Relaxed structures from a DFT study of interstitial Cl in Y3Al5O12 (Ia-3d)

They can include metastable forms and reference structures, such as a clean host or a free molecule. Learned potentials proposed many of the starting structures, and made any amorphous part.

A periodic cell (Al20ClO48Y12, charge +1), relaxed in r2SCAN:
81
Lattice="6.0052 6.0052 -6.0052 6.0052 6.0052 6.0052 6.0052 -6.0052 -6.0052" pbc="T T T"
O 11.656 0.696 -10.261
Al 10.514 0.083 -9.066
O 13.264 2.443 -8.677
O 9.329 1.265 -8.491
Al 12.051 3.109 -7.581
O 8.447 3.46 -7.281
O 7.803 -0.345 -6.633
O 11.364 1.945 -6.466
O 6.641 -4.169 -6.406
O 12.676 4.272 -6.435
Al 11.965 0.284 -6.137
Y 8.957 1.568 -6.096
Y 15.034 4.561 -6.054
Al 9.062 -1.448 -6.036
Al 6.048 0.031 -5.977
Al 9.03 4.558 -6.038
O 6.586 1.853 -5.764
O 10.236 -0.239 -5.481
O 7.804 5.684 -5.436
O 13.794 6.429 -5.39
O 8.452 -2.589 -4.83
O 14.431 2.687 -4.833
O 9.595 3.401 -4.837
Al 5.992 3.038 -4.579
Y 12.007 3.055 -4.557
Y 6.056 -2.968 -4.545
O 12.383 0.742 -4.295
O 11.649 5.345 -4.3
O 6.402 -0.558 -4.248
O 8.624 1.254 -3.675
O 9.462 7.265 -3.671
O 15.45 4.804 -3.646
O 4.802 2.399 -3.445
O 7.187 3.618 -3.428
Al 10.457 5.91 -3.155
Y 10.506 0.08 -3.076
Al 8.975 3.011 -3.067
Al 9.018 -2.941 -3.002
Y 4.506 0.03 -3.049
Al 7.522 0.042 -3.034
Y 13.559 5.821 -2.991
Y 7.503 6.06 -3.045
O 4.832 -2.334 -2.71
O 10.793 2.457 -2.676
O 13.254 3.596 -2.667
O 12.186 7.473 -2.668
O 9.3 4.779 -2.498
O 8.643 -1.154 -2.417
O 2.663 1.278 -2.433
O 6.387 0.637 -1.824
O 5.649 5.532 -1.831
O 11.459 6.179 -1.751
Y 5.998 2.918 -1.621
Al 12.023 3.014 -1.544
Y 12.129 9.346 -1.501
O 8.393 2.656 -1.271
O 3.658 3.424 -1.261
O 9.66 8.7 -1.24
O 4.235 -0.35 -0.666
O 7.821 6.452 -0.658
O 10.224 0.437 -0.636
O 11.453 4.213 -0.372
Al 6.024 -0.007 -0.055
Y 2.983 1.539 -0.081
Y 9.218 4.568 -0.149
Al 12.006 0.106 -0.023
Al 8.994 1.558 -0.021
Al 9.055 7.568 -0.038
O 5.355 1.728 0.313
O 11.423 10.334 0.365
Cl 6.631 4.243 0.495
O 10.267 6.433 0.588
O 9.652 2.716 1.144
Al 5.728 2.555 1.778
O 8.695 4.902 2.339
O 7.304 2.771 2.505
O 4.739 3.703 2.642
Al 9.073 3.095 2.931
Al 7.533 6.11 2.905
Al 9.046 9.025 2.946
O 6.392 5.56 4.151

A periodic cell (Al20ClO48Y12, charge +2, atomic moments summing to 0.9 μB), relaxed in r2SCAN:
81
Lattice="6.0052 6.0052 -6.0052 6.0052 6.0052 6.0052 6.0052 -6.0052 -6.0052" pbc="T T T"
O 11.664 0.707 -10.245
Al 10.521 0.088 -9.055
O 13.29 2.423 -8.69
O 9.306 1.279 -8.52
Al 12.065 3.092 -7.589
O 8.419 3.455 -7.318
O 7.804 -0.331 -6.64
O 11.372 1.923 -6.478
O 6.634 -4.147 -6.41
O 12.678 4.262 -6.444
Al 11.971 0.262 -6.111
Y 8.966 1.58 -6.092
Al 9.018 4.559 -6.064
Y 15.031 4.57 -6.051
Al 9.063 -1.445 -6.035
Al 6.068 0.041 -5.942
O 6.581 1.864 -5.766
O 10.238 -0.24 -5.476
O 7.818 5.707 -5.423
O 13.804 6.418 -5.4
O 8.466 -2.594 -4.822
O 14.435 2.69 -4.829
O 9.59 3.424 -4.846
Y 6.068 -2.944 -4.556
Al 5.998 3.045 -4.563
Y 12.021 3.039 -4.576
O 12.386 0.744 -4.29
O 11.686 5.347 -4.307
O 6.414 -0.561 -4.245
O 8.629 1.265 -3.688
O 9.662 7.324 -3.707
O 15.466 4.808 -3.644
O 4.81 2.401 -3.435
O 7.19 3.636 -3.419
Al 10.451 5.831 -3.205
Al 3.096 -2.898 -3.092
Y 10.51 0.095 -3.069
Al 8.965 3.014 -3.072
Al 9.002 -2.88 -2.975
Y 4.524 0.038 -3.045
Al 7.525 0.062 -3.034
Y 13.594 5.819 -3.031
Y 7.482 6.065 -3.029
O 4.85 -2.344 -2.716
O 10.79 2.481 -2.691
O 13.262 3.61 -2.679
O 9.293 4.798 -2.484
O 12.069 7.398 -2.532
O 8.639 -1.13 -2.405
O 2.666 1.281 -2.444
O 6.392 0.647 -1.83
O 5.656 5.509 -1.814
O 11.494 6.234 -1.794
Y 6.003 2.933 -1.586
Al 12.023 3.03 -1.56
Y 12.119 9.383 -1.491
O 8.399 2.667 -1.274
O 3.65 3.437 -1.268
O 9.644 8.697 -1.235
O 4.232 -0.363 -0.69
O 10.232 0.445 -0.636
O 7.814 6.431 -0.642
O 11.453 4.267 -0.421
Al 6.034 -0.01 -0.087
Y 2.986 1.542 -0.133
Y 9.192 4.559 -0.127
Al 12.005 0.128 -0.011
Al 8.995 1.563 -0.025
Al 9.046 7.564 -0.032
O 5.349 1.712 0.281
O 11.432 10.343 0.369
Cl 6.637 4.179 0.615
O 10.274 6.43 0.565
O 9.661 2.724 1.14
Al 5.425 2.31 1.9
O 7.244 2.701 2.37
O 8.696 4.889 2.362
O 4.738 3.714 2.689
Al 7.535 6.111 2.909
Al 9.059 9.027 2.942
O 6.403 5.572 4.164

A periodic cell (Al40ClO96Y24, charge -1), relaxed in r2SCAN:
161
Lattice="0 0 -12.0104 0 12.0104 0 12.0104 0 0" pbc="T T T"
Al 2.995 4.506 -12.003
Y 9.017 4.502 -11.976
Al 11.994 6.021 -11.983
Y 2.998 7.523 -12.003
Al 9.036 7.547 -11.97
Al 5.995 5.998 -11.926
O 5.384 1.777 -11.66
O 6.572 4.209 -11.664
O 11.426 10.235 -11.663
O 0.627 7.806 -11.642
O 7.798 0.381 -11.436
O 4.2 5.646 -11.395
O 10.233 6.405 -11.389
O 1.802 11.652 -11.421
O 8.382 8.757 -10.883
O 9.665 2.599 -10.799
O 2.382 3.371 -10.802
O 3.624 9.389 -10.805
Al 5.986 2.994 -10.529
Y 11.996 3.016 -10.499
Al 0.038 9.037 -10.523
Y 6.04 9.003 -10.502
O 11.673 0.601 -10.24
O 0.335 5.388 -10.204
O 6.379 6.572 -10.164
O 5.638 11.423 -10.242
O 8.591 4.722 -9.779
O 9.397 10.826 -9.669
O 3.373 1.216 -9.622
O 2.615 7.239 -9.624
O 7.197 2.359 -9.428
O 4.77 3.582 -9.405
O 10.84 8.465 -9.397
O 1.253 9.647 -9.396
Al 8.977 2.958 -9.056
Y 4.482 6.003 -9.052
Al 9.04 9.103 -9.093
Y 1.52 0.005 -9.019
Al 4.517 0.009 -9.02
Y 7.518 0.011 -9.023
Al 2.998 3.008 -9.019
Al 1.481 6.017 -9.014
Al 3.019 9.023 -9.016
Al 10.538 12.005 -9.037
Al 7.553 5.952 -8.859
Y 10.416 6.025 -8.944
O 1.208 2.401 -8.658
O 8.61 7.439 -8.701
O 4.795 8.416 -8.649
O 7.209 9.696 -8.647
O 9.399 1.179 -8.459
O 10.753 3.627 -8.538
O 2.616 4.788 -8.427
O 3.393 10.806 -8.405
O 5.642 0.598 -7.796
O 6.165 5.353 -7.781
O 0.412 6.656 -7.781
O 11.662 11.408 -7.809
Al 0.039 3.006 -7.491
Y 6.002 2.999 -7.513
O 8.614 5.569 -7.497
Y 0.024 9.025 -7.522
Al 6.022 9.015 -7.527
O 8.366 3.124 -7.27
O 9.639 9.392 -7.256
O 3.596 2.632 -7.232
O 2.397 8.673 -7.224
O 1.803 0.381 -6.624
O 4.109 6.409 -6.63
O 7.796 11.621 -6.602
O 11.439 1.776 -6.386
O 0.703 4.196 -6.359
Al 9.289 4.384 -6.393
O 10.523 5.635 -6.378
O 6.583 7.738 -6.421
O 5.414 10.208 -6.371
Y 9.085 7.427 -6.217
Al 5.777 6.044 -6.065
Al 0.017 0.009 -6.017
Al 3.012 1.506 -6.005
Y 9.009 1.455 -5.986
Y 2.98 4.491 -6.005
Al 2.959 7.554 -5.989
Y 3.014 10.53 -6.011
Al 9.016 10.477 -6.014
Al 6.012 12.005 -6.012
Al 0.131 6.061 -5.935
O 6.572 1.778 -5.628
O 5.304 4.207 -5.605
O 11.469 7.85 -5.635
O 0.643 10.258 -5.637
O 4.223 0.367 -5.405
O 10.242 11.607 -5.41
O 1.821 6.398 -5.332
Cl 7.77 5.376 -5.105
O 9.688 3.341 -4.905
O 2.415 2.623 -4.777
O 3.6 8.665 -4.789
O 8.395 9.327 -4.83
Y -0.001 3.02 -4.504
Al 5.967 2.981 -4.494
Y 6.028 9.002 -4.519
Al 0.025 9.055 -4.503
O 0.376 0.617 -4.219
O 5.599 6.657 -4.209
O 6.379 11.402 -4.222
O 11.729 5.392 -4.129
O 8.665 1.212 -3.622
O 3.37 4.791 -3.579
O 9.399 7.251 -3.583
O 2.641 10.81 -3.605
O 4.76 2.38 -3.356
O 1.221 8.427 -3.362
O 10.812 9.649 -3.378
O 7.193 3.475 -3.33
Al 1.508 0.011 -3.005
Y 4.508 0.006 -3.005
Al 7.514 0.013 -3.022
Y 10.525 0.013 -3.015
Al 2.999 3.001 -2.991
Al 8.998 3.022 -3.031
Al 4.497 6.013 -2.989
Al 10.513 6.013 -3.012
Al 3.003 9.019 -3.001
Al 9.043 9.015 -3.049
Y 1.506 5.993 -2.935
Y 7.501 6.19 -2.712
O 10.785 2.433 -2.642
O 1.226 3.593 -2.612
O 7.225 8.447 -2.603
O 4.791 9.614 -2.646
O 2.633 1.215 -2.381
O 9.338 4.821 -2.416
O 3.373 7.234 -2.378
O 8.648 10.8 -2.436
O 6.386 0.608 -1.802
O 5.621 5.431 -1.752
O 11.63 6.622 -1.762
O 0.379 11.418 -1.795
Y 6.007 2.995 -1.503
Al 12 3.014 -1.497
Al 5.981 9.037 -1.488
Y 12.005 9.004 -1.505
O 8.424 2.647 -1.206
O 3.607 3.383 -1.206
O 9.626 8.639 -1.232
O 2.406 9.388 -1.215
O 10.238 0.381 -0.633
O 1.78 5.642 -0.58
O 4.221 11.648 -0.626
O 7.795 6.404 -0.506
O 0.596 1.803 -0.366
O 11.398 4.23 -0.365
O 5.417 7.797 -0.356
O 6.593 10.25 -0.382
Y 9 10.536 -0.068
Al 0.013 0.008 -0.013
Al 6.005 0.009 -0.01
Y 3.002 1.509 -0.007
Al 9.025 1.505 -0.015
Al 3.015 10.519 -0.007

A periodic cell (Al40ClO96Y24, charge +1), relaxed in r2SCAN:
161
Lattice="0 0 -12.0104 0 12.0104 0 12.0104 0 0" pbc="T T T"
Y 3.022 7.498 -11.996
Al 9 7.492 -12
Y 8.997 10.501 -11.974
Al 6.044 12.002 -11.979
Al 11.973 11.98 -11.958
Y 3.072 1.504 -11.934
Al 3.103 10.538 -11.837
O 6.611 4.224 -11.653
O 0.646 7.797 -11.652
O 5.427 1.798 -11.637
O 11.351 10.185 -11.561
O 7.799 0.373 -11.395
O 4.209 5.647 -11.427
O 10.242 6.374 -11.425
O 1.803 11.634 -11.374
O 9.62 2.636 -10.813
O 2.413 3.383 -10.808
O 8.41 8.616 -10.781
O 3.632 9.312 -10.751
Y 0.004 2.994 -10.546
Al 6.022 3.018 -10.507
Al 0.017 8.982 -10.483
Y 6.033 8.992 -10.485
O 11.639 0.61 -10.228
O 0.384 5.404 -10.241
O 6.372 6.606 -10.225
O 5.659 11.389 -10.177
O 3.389 1.214 -9.603
O 8.635 4.791 -9.638
O 2.642 7.213 -9.608
O 9.36 10.784 -9.609
O 7.223 2.402 -9.378
O 4.795 3.619 -9.388
O 10.807 8.377 -9.363
O 1.235 9.6 -9.37
Y 1.509 0.014 -9.005
Al 4.516 0 -8.98
Al 3.011 3.011 -9.016
Al 9.011 3.004 -9.026
Al 1.504 6.004 -9.02
Y 4.513 6.004 -9.012
Al 7.51 5.998 -9.014
Y 10.509 6 -9.024
Al 3.007 8.992 -8.972
Al 9.012 8.99 -9.001
Y 7.505 12.008 -8.989
Al 10.492 12.008 -9.038
O 1.224 2.407 -8.672
O 10.797 3.64 -8.696
O 4.79 8.398 -8.617
O 7.227 9.595 -8.624
O 9.371 1.215 -8.433
O 2.635 4.792 -8.414
O 8.643 7.204 -8.402
O 3.364 10.804 -8.394
O 11.644 11.38 -7.855
O 5.631 0.627 -7.776
O 6.381 5.396 -7.796
O 0.377 6.621 -7.806
Al 12.009 3.04 -7.568
Y 6.01 3.01 -7.509
Y 0 9.001 -7.504
Al 6.002 9.01 -7.494
O 3.612 2.636 -7.244
O 8.408 3.371 -7.238
O 2.392 8.653 -7.205
O 9.612 9.358 -7.233
O 1.758 0.416 -6.575
O 10.229 5.639 -6.614
O 4.23 6.378 -6.639
O 7.766 11.642 -6.638
O 11.334 1.835 -6.506
O 0.599 4.246 -6.417
O 6.622 7.791 -6.379
O 5.389 10.23 -6.368
Al 11.93 0.003 -6.154
Y 3.004 4.538 -6.078
Al 6.005 0.007 -6.016
Al 3.012 1.538 -5.999
Y 9.008 1.496 -6.018
Al 8.998 4.508 -6.029
Al 0.005 6.038 -6.032
Al 6.013 6.01 -6.012
Al 3.015 7.498 -6.035
Y 9.011 7.501 -6.014
Y 2.982 10.522 -5.977
Al 8.97 10.495 -6.047
O 6.601 1.794 -5.625
O 5.394 4.23 -5.635
O 11.427 7.811 -5.631
O 0.595 10.267 -5.627
O 10.184 11.623 -5.51
O 4.21 0.381 -5.385
O 7.792 5.633 -5.405
O 1.784 6.393 -5.412
O 2.502 2.767 -4.819
O 9.602 3.389 -4.797
O 3.659 8.574 -4.814
O 8.393 9.374 -4.807
Y 11.904 3.135 -4.566
O 11.958 0.774 -4.465
Al 5.988 3.013 -4.506
Al 0.009 9.036 -4.495
Y 6.051 9.009 -4.514
O 11.637 5.426 -4.233
O 5.663 6.641 -4.216
O 6.416 11.409 -4.239
O 8.671 1.211 -3.602
O 3.4 4.928 -3.628
O 9.381 7.219 -3.618
O 2.754 10.643 -3.621
Cl 1.286 0.923 -3.451
O 4.744 2.419 -3.365
O 7.209 3.592 -3.369
O 10.771 9.608 -3.387
O 1.22 8.438 -3.323
Al 3.069 3.247 -3.067
Al 3.116 8.931 -3.081
Y 4.577 12.004 -3.051
Al 7.53 0.005 -3.009
Al 9.009 2.998 -2.998
Y 7.515 6 -3.009
Al 10.496 6 -3.011
Y 1.491 6.058 -3.022
Al 4.541 6.087 -2.985
Al 8.997 9.005 -3.025
Y 10.5 11.986 -2.939
O 1.256 3.672 -2.662
O 10.8 2.44 -2.634
O 7.25 8.389 -2.631
O 4.855 9.585 -2.634
O 9.37 4.788 -2.405
O 8.642 10.79 -2.398
O 3.381 7.269 -2.342
Al 1.885 11.181 -2.188
O 2.755 0.757 -2.013
O 6.385 0.6 -1.798
O 5.637 5.411 -1.788
O 11.63 6.589 -1.793
O 0.236 11.178 -1.661
Al 0.048 2.992 -1.532
Y 6.019 2.997 -1.495
Y 11.849 8.908 -1.458
Al 6.057 9.003 -1.485
O 3.575 3.364 -1.256
O 8.395 2.629 -1.219
O 9.592 8.627 -1.214
O 2.421 9.667 -1.246
O 10.214 0.363 -0.596
O 1.801 5.655 -0.627
O 7.796 6.367 -0.605
O 4.323 11.591 -0.457
O 0.609 1.751 -0.395
O 11.445 4.208 -0.39
O 5.409 7.797 -0.366
O 6.664 10.206 -0.344
Al 9.003 1.504 -0.002
Al 2.998 4.507 -0.024
Y 9.022 4.498 -0.011
Al 0.018 5.981 -0.004
Al 6.014 6.007 -0.003

A periodic cell (Al40ClO96Y24, charge +3), relaxed in r2SCAN:
161
Lattice="0 0 -12.0104 0 12.0104 0 12.0104 0 0" pbc="T T T"
Al 8.99 1.511 -11.992
Al 3.051 4.495 -12.001
Al 9.003 7.489 -11.996
O 5.31 1.689 -11.699
O 11.397 10.226 -11.653
O 0.626 7.803 -11.643
O 7.778 0.376 -11.365
O 4.276 5.651 -11.417
O 10.27 6.394 -11.43
O 1.786 11.652 -11.37
Cl 6.845 3.956 -11.104
O 9.655 2.689 -10.825
O 2.453 3.338 -10.781
O 8.398 8.628 -10.792
O 3.59 9.403 -10.766
Y 0.08 3.014 -10.53
Y 6.01 8.997 -10.514
Al 11.996 9.011 -10.518
O 5.666 11.313 -10.256
O 11.645 0.639 -10.229
O 0.394 5.404 -10.228
O 6.376 6.657 -10.247
Al 5.225 2.142 -10.031
O 7.056 2.82 -9.919
O 3.647 1.204 -9.66
O 2.632 7.22 -9.626
O 9.433 10.759 -9.619
O 8.723 4.841 -9.543
O 10.796 8.379 -9.388
O 1.181 9.605 -9.371
O 4.694 3.64 -9.294
Al 4.413 11.703 -9.135
Y 1.446 0.003 -8.983
Al 10.499 0.039 -9.038
Al 9.183 3.086 -9.029
Al 1.488 6.036 -8.996
Y 4.49 6.043 -9.005
Y 10.546 6.045 -9.003
Al 7.541 6.067 -9.027
Al 2.945 8.968 -8.997
Al 9.046 8.971 -9.007
Y 7.578 11.754 -8.991
Al 2.943 3.113 -8.906
O 10.89 3.598 -8.65
O 1.272 2.367 -8.637
O 4.779 8.417 -8.641
O 7.229 9.558 -8.626
O 9.275 1.249 -8.529
O 6.081 1.37 -8.531
O 2.598 4.838 -8.355
O 8.661 7.245 -8.385
O 3.247 10.732 -8.379
O 5.484 0.25 -7.786
O 6.387 5.499 -7.808
O 0.369 6.631 -7.78
O 11.623 11.448 -7.811
Al 0.054 2.99 -7.494
Al 5.992 8.981 -7.488
Y 11.994 9.005 -7.499
Y 6.081 3.323 -7.437
O 8.409 3.386 -7.303
O 3.618 2.639 -7.196
O 2.376 8.608 -7.208
O 9.615 9.388 -7.217
O 1.786 0.376 -6.616
O 10.239 5.63 -6.626
O 4.231 6.376 -6.595
O 7.773 11.629 -6.608
O 11.385 1.789 -6.402
O 0.635 4.209 -6.371
O 5.392 10.223 -6.377
O 6.606 7.797 -6.343
Al 11.999 0.008 -6.005
Al 3.017 1.49 -5.996
Y 8.995 1.494 -6.038
Y 2.995 4.51 -5.959
Al 9.023 4.509 -6.034
Al 0.008 6.003 -6.002
Al 5.998 6.062 -5.954
Al 3 7.495 -5.992
Y 9.027 7.506 -5.996
Y 2.963 10.488 -5.971
Al 9.009 10.501 -5.986
Al 6.018 11.974 -5.894
O 6.557 1.796 -5.721
O 5.41 4.258 -5.583
O 11.398 7.785 -5.629
O 0.583 10.23 -5.644
O 4.222 0.345 -5.384
O 7.791 5.619 -5.416
O 1.791 6.364 -5.381
O 10.207 11.658 -5.407
O 2.411 2.622 -4.782
O 9.583 3.352 -4.826
O 3.611 8.625 -4.781
O 8.395 9.372 -4.778
Al 6.001 2.975 -4.507
Y 12.007 3 -4.517
Y 6.002 8.993 -4.491
Al 12.007 9.004 -4.506
O 0.36 0.612 -4.228
O 11.651 5.383 -4.231
O 5.652 6.597 -4.162
O 6.387 11.392 -4.191
O 8.623 1.209 -3.631
O 3.403 4.777 -3.586
O 9.37 7.207 -3.612
O 2.613 10.78 -3.612
O 4.803 2.362 -3.366
O 7.206 3.586 -3.367
O 1.217 8.394 -3.381
O 10.792 9.608 -3.371
Al 3.005 3 -3.018
Al 8.999 2.98 -3.03
Y 1.516 6.001 -3.011
Y 7.529 5.975 -3.014
Al 10.537 6.018 -3.03
Al 2.995 8.991 -3.002
Al 9.009 8.995 -3.001
Al 1.486 12.001 -3.019
Y 4.48 11.969 -3.01
Al 7.524 11.999 -2.992
Y 10.51 12.009 -3.01
Al 4.52 5.983 -2.948
O 1.233 3.599 -2.652
O 4.783 9.633 -2.653
O 10.787 2.403 -2.64
O 7.219 8.38 -2.619
O 2.627 1.205 -2.41
O 9.411 4.781 -2.428
O 3.388 7.209 -2.371
O 8.648 10.787 -2.387
O 6.378 0.591 -1.789
O 11.664 6.6 -1.795
O 0.366 11.414 -1.785
O 5.671 5.372 -1.691
Y 5.981 2.895 -1.528
Al 0.026 2.983 -1.536
Y 12.007 9.006 -1.515
Al 6.011 9.067 -1.538
O 8.389 2.639 -1.221
O 3.63 3.364 -1.224
O 9.594 8.608 -1.216
O 2.38 9.366 -1.215
O 10.207 0.38 -0.594
O 1.83 5.63 -0.585
O 4.199 11.593 -0.629
O 7.771 6.277 -0.518
O 0.61 1.781 -0.386
O 11.497 4.224 -0.393
O 5.357 7.895 -0.399
O 6.644 10.228 -0.387
Y 2.927 1.466 -0.128
Y 9.288 4.511 -0.148
Al 5.934 6.256 -0.052
Al 0.061 6.031 -0.002
Y 2.961 7.526 0
Al 2.971 10.495 -0.001
Y 9.022 10.499 -0.029
Al 6.013 11.956 -0.048
Al 11.991 12.009 -0.003

A periodic cell (Al40ClO96Y24, charge +1), relaxed in r2SCAN:
161
Lattice="0 0 -12.0104 0 12.0104 0 12.0104 0 0" pbc="T T T"
Y 2.937 1.459 -11.984
Al 2.954 4.529 -11.965
Al 0.115 6.079 -11.989
Al 5.965 6.073 -11.986
Y 3.015 7.533 -12.005
Al 8.985 7.519 -11.992
Al 0.023 11.954 -11.995
Al 9.188 1.413 -11.878
O 5.257 1.766 -11.658
O 0.671 7.822 -11.628
O 11.417 10.186 -11.626
O 6.167 4.248 -11.481
O 7.825 0.396 -11.405
O 4.163 5.678 -11.377
O 10.324 6.504 -11.391
O 1.788 11.607 -11.39
O 9.756 2.652 -10.772
O 2.4 3.365 -10.764
O 8.383 8.641 -10.783
O 3.62 9.383 -10.784
Y 0.066 2.979 -10.466
Al 0.014 8.999 -10.483
Y 5.995 9.034 -10.489
Al 5.824 2.871 -10.418
O 11.656 0.581 -10.209
O 0.388 5.422 -10.214
O 6.358 6.635 -10.218
O 5.64 11.437 -10.227
O 8.666 4.798 -9.681
O 3.358 1.203 -9.587
O 2.636 7.228 -9.587
O 9.375 10.789 -9.609
O 7.188 2.398 -9.402
O 10.801 8.404 -9.355
O 4.725 3.579 -9.279
O 1.221 9.612 -9.35
Al 9.022 3.022 -9.029
Al 1.506 6.019 -8.98
Y 4.502 6.01 -8.983
Al 7.514 5.993 -9.04
Y 10.522 6.022 -8.96
Al 3.007 9.001 -8.989
Al 9.007 9.003 -8.994
Y 1.502 11.979 -8.975
Al 4.502 12.002 -8.991
Y 7.507 12.002 -8.998
Al 10.511 11.996 -8.997
Al 2.98 2.99 -8.949
O 1.215 2.385 -8.603
O 10.811 3.632 -8.625
O 4.794 8.4 -8.623
O 7.217 9.616 -8.63
O 9.373 1.221 -8.433
O 2.617 4.793 -8.371
O 8.637 7.208 -8.408
O 3.383 10.781 -8.387
O 5.638 0.603 -7.784
O 6.394 5.391 -7.803
O 0.371 6.623 -7.772
O 11.63 11.392 -7.776
Y 6.02 3.006 -7.482
Al 12.003 3.007 -7.491
Al 6.013 8.998 -7.492
Y 12.007 9.005 -7.484
O 3.597 2.621 -7.181
O 8.409 3.374 -7.249
O 2.401 8.628 -7.206
O 9.601 9.363 -7.207
O 1.782 0.345 -6.608
O 10.219 5.642 -6.611
O 4.231 6.363 -6.598
O 7.796 11.634 -6.612
O 11.393 1.779 -6.378
O 0.598 4.227 -6.373
O 6.62 7.779 -6.365
O 5.413 10.212 -6.358
Al 2.989 1.478 -5.994
Y 9.018 1.484 -6.029
Y 3 4.498 -6.007
Al 9.003 4.504 -6.028
Al 0.003 6.01 -5.996
Al 6.021 5.996 -6
Al 3.012 7.497 -5.998
Y 8.997 7.501 -5.989
Y 3.006 10.49 -6
Al 9.001 10.498 -5.993
Al 6.006 11.999 -5.998
Al 12.007 11.994 -5.996
O 6.631 1.778 -5.636
O 5.426 4.215 -5.627
O 11.394 7.787 -5.618
O 0.602 10.211 -5.623
O 4.212 0.35 -5.399
O 7.795 5.612 -5.379
O 1.793 6.371 -5.391
O 10.22 11.628 -5.395
O 2.332 2.622 -4.817
O 9.597 3.371 -4.811
O 3.62 8.623 -4.782
O 8.393 9.37 -4.775
Al 6.028 2.986 -4.514
Y 11.998 2.999 -4.528
Y 6.016 8.994 -4.496
Al 12.001 9.003 -4.492
O 0.367 0.582 -4.223
O 11.642 5.407 -4.226
O 5.661 6.599 -4.202
O 6.376 11.413 -4.204
O 8.655 1.212 -3.629
O 3.377 4.783 -3.606
O 9.353 7.207 -3.595
O 2.632 10.776 -3.618
O 4.69 2.386 -3.499
O 1.21 8.395 -3.366
O 10.783 9.603 -3.358
O 7.186 3.539 -3.282
Al 2.888 2.983 -3.074
Al 9.048 2.98 -3.067
Al 7.5 0.034 -2.989
Y 1.502 6.015 -3.011
Al 4.493 6.027 -3.016
Y 7.507 5.961 -2.956
Al 10.52 6.021 -3.023
Al 3 9.001 -3.005
Al 8.992 9.004 -2.991
Al 1.497 11.984 -3.014
Y 4.491 11.964 -3.017
Y 10.511 11.989 -3.004
O 10.851 2.371 -2.674
O 1.192 3.623 -2.677
O 7.218 8.384 -2.607
O 4.794 9.616 -2.637
O 2.615 1.208 -2.416
O 9.423 4.765 -2.407
O 3.372 7.23 -2.403
O 8.62 10.808 -2.387
O 6.347 0.676 -1.794
O 5.591 5.412 -1.76
O 11.637 6.61 -1.778
O 0.386 11.376 -1.789
Y 5.527 3.043 -1.634
Al 0.049 2.959 -1.524
Y 0.003 9.011 -1.493
Al 6.01 9.033 -1.5
O 8.847 2.478 -1.243
O 3.423 3.382 -1.226
O 9.588 8.632 -1.211
O 2.406 9.378 -1.222
O 10.288 0.274 -0.574
O 1.811 5.682 -0.618
O 4.203 11.63 -0.627
O 7.827 6.287 -0.534
O 0.604 1.757 -0.36
O 11.591 4.231 -0.377
O 5.416 7.816 -0.367
O 6.605 10.253 -0.37
Cl 7.505 3.305 -0.297
Al 5.992 0.023 -0.018
Y 9.488 4.639 -0.039
Al 3.01 10.495 -0.002
Y 8.994 10.488 -0.001
